YAgV3O8 (P3m1)

The starting structure is that of LiYMo3O8 (P3m1), with Mo replaced by V, and Li replaced by Ag.

Method
VASP relaxed the atoms and the lattice in PBE+U, with PBE PAW potentials (O, V_pv, Y_sv, Ag), a 520 eV cutoff, Gaussian smearing of 0.05 eV, U = 3.25 eV on V d and 5×5×4 k-points along the computed cell's own vectors. r2SCAN was run once at that geometry, with no U, from the same starting spins. The spins are collinear and spin–orbit coupling is left out, so no moment has an orbital part. An atom's moment is the part within a sphere round it, so the atoms' moments needn't add up to the cell's. In a test, such moments on V to Ni lay typically 0.2 to 0.4 μB from measured ordered moments. In a test, a search of spin orders like the one below ended with antiparallel spins for three in four known antiferromagnets, and with parallel ones for seven in eight ferromagnets.

Computing times, on virtual CPUs of a shared Intel Xeon server
Method | k-points | Work | Runs | Total CPU time
PBE+U (VASP) | 5×5×4 | 1 cell of 13 atoms, relaxed | 7 | 4 h
r2SCAN (VASP) | 5×5×4 | 1 cell of 13 atoms, fixed geometry | 1 | 15 min
A total includes any relaxation, mostly from another method's geometry, and further runs for band edges, spin states, other properties or references, whose cells and meshes can differ.

A machine-learned potential finds that the relaxed structure, once disturbed, distorts and gains about 26 meV per atom or more. The PBE+U formation energy is against the pure elements, each relaxed by the same method but with no U on V. It includes the fitted corrections of Wang et al. (2021) that the Materials Project uses: −0.687 eV for each O and −1.700 eV for each V. In a test on known compounds, such values lay typically 0.05 eV per atom from measured enthalpies, and over 0.18 in one case of ten. It doesn't show whether the crystal is stable against other compounds.

Structure
The crystal is trigonal (P3m1). Its 13-atom cell in JSON:
{"lattice_angstrom": [[5.8905, 0.0, 0.0], [-2.9453, 5.1013, 0.0], [0.0, 0.0, 5.3834]], "species": ["O", "O", "O", "O", "O", "O", "O", "O", "V", "V", "V", "Y", "Ag"], "fractional": [[0.0, 0.0, 0.0896], [0.0168, 0.5084, 0.0542], [0.4916, 0.9832, 0.0542], [0.4916, 0.5084, 0.0542], [0.3333, 0.6667, 0.4499], [0.3356, 0.1678, 0.4465], [0.8322, 0.6644, 0.4465], [0.8322, 0.1678, 0.4465], [0.1729, 0.3458, 0.2513], [0.6542, 0.8271, 0.2513], [0.1729, 0.8271, 0.2513], [0.6667, 0.3333, 0.7393], [0.0, 0.0, 0.7171]]}

Spin moments in μB, in the same order of atoms:
PBE+U: 0.00 −0.05 −0.05 −0.05 −0.01 −0.03 −0.03 −0.03 1.05 1.05 1.05 0.02 −0.01
r2SCAN: 0.00 −0.06 −0.06 −0.06 −0.03 −0.03 −0.03 −0.03 1.05 1.05 1.05 0.03 −0.02

Results
Net spin moment of the 13-atom cell: PBE+U gives 3.00 μB, r2SCAN gives 3.00 μB
Formation energy: PBE+U gives −2.394 eV/atom
Volume: PBE+U gives 12.44 Å³ per atom

In PBE+U the state given has parallel spins, and a gap at the computed k-points. Its spins started with sizes of 3 μB on V. The crystal was first relaxed from a start with parallel spins, and two other patterns of signs were then tried at that geometry. The first state is the one given. The nearest other had antiparallel spins that cancel, and lay 1 meV per atom of V above it. So small a difference leaves the true order open. The relaxation kept the symmetry of the atoms and their starting spins. Any distortions of under 0.02 Å were then averaged out.